Relaxed structures: MgTa2O6

Films of MgTa2O6 with (001) faces were cut to different thicknesses. Each has the bulk's composition, and bare surfaces. The in-plane lattice was held at the bulk's, and all atoms relaxed.

The (001) surface of MgTa2O6 (P42/mnm), 4.6 Å film, relaxed in PBEsol (VASP):
9
Lattice="4.7283 0 0 0 4.7283 0 0 0 16.2242" pbc="T T F"
O 3.581 1.148 6.073
O 1.148 3.581 6.073
Ta 2.364 2.364 6.671
Mg 0 0 8.112
O 1.427 1.427 8.112
O 3.301 3.301 8.112
Ta 2.364 2.364 9.553
O 3.581 1.148 10.151
O 1.148 3.581 10.151

The (001) surface of MgTa2O6 (P42/mnm), 9.2 Å film, relaxed in PBEsol (VASP):
18
Lattice="4.7283 0 0 0 4.7283 0 0 0 20.8147" pbc="T T F"
O 3.588 1.14 6.195
O 1.14 3.588 6.195
Ta 2.364 2.364 6.851
Mg 0 0 7.386
O 1.42 1.42 8.182
O 3.308 3.308 8.182
O 3.753 0.976 9.686
O 0.976 3.753 9.686
Ta 2.364 2.364 9.84
Ta 0 0 10.974
O 1.388 1.388 11.129
O 3.34 3.34 11.129
O 3.784 0.944 12.632
O 0.944 3.784 12.632
Mg 2.364 2.364 13.429
Ta 0 0 13.964
O 1.224 1.224 14.62
O 3.504 3.504 14.62

The (001) surface of MgTa2O6 (P42/mnm), 13.8 Å film, relaxed in PBEsol (VASP):
27
Lattice="4.7283 0 0 0 4.7283 0 0 0 25.4052" pbc="T T F"
O 3.597 1.131 6.16
O 1.131 3.597 6.16
Ta 2.364 2.364 6.783
Mg 0 0 7.4
O 1.425 1.425 8.126
O 3.303 3.303 8.126
O 3.752 0.977 9.754
Ta 2.364 2.364 9.75
O 0.977 3.752 9.754
Ta 0 0 11.129
O 1.41 1.41 11.116
O 3.318 3.318 11.116
O 3.836 0.892 12.703
Mg 2.364 2.364 12.703
O 0.892 3.836 12.703
Ta 0 0 14.277
O 1.41 1.41 14.289
O 3.318 3.318 14.289
O 3.752 0.977 15.651
Ta 2.364 2.364 15.655
O 0.977 3.752 15.651
O 1.425 1.425 17.279
O 3.303 3.303 17.279
Mg 0 0 18.005
Ta 2.364 2.364 18.622
O 3.597 1.131 19.245
O 1.131 3.597 19.245

The (001) surface of MgTa2O6 (P42/mnm), 18.4 Å film, relaxed in PBEsol (VASP):
36
Lattice="4.7283 0 0 0 4.7283 0 0 0 29.9957" pbc="T T F"
O 3.596 1.132 6.169
O 1.132 3.596 6.169
Ta 2.364 2.364 6.796
Mg 0 0 7.405
O 1.425 1.425 8.138
O 3.303 3.303 8.138
O 3.753 0.975 9.736
O 0.975 3.753 9.736
Ta 2.364 2.364 9.766
Ta 0 0 11.098
O 1.41 1.41 11.125
O 3.318 3.318 11.125
O 3.832 0.896 12.677
O 0.896 3.832 12.677
Mg 2.364 2.364 12.77
Ta 0 0 14.207
O 1.404 1.404 14.331
O 3.325 3.325 14.331
O 3.768 0.96 15.665
O 0.96 3.768 15.665
Ta 2.364 2.364 15.789
Mg 0 0 17.226
O 1.468 1.468 17.319
O 3.261 3.261 17.319
O 3.775 0.954 18.87
Ta 2.364 2.364 18.898
O 0.954 3.775 18.87
Ta 0 0 20.23
O 1.389 1.389 20.26
O 3.339 3.339 20.26
O 3.789 0.939 21.857
O 0.939 3.789 21.857
Mg 2.364 2.364 22.59
Ta 0 0 23.2
O 1.232 1.232 23.826
O 3.496 3.496 23.826
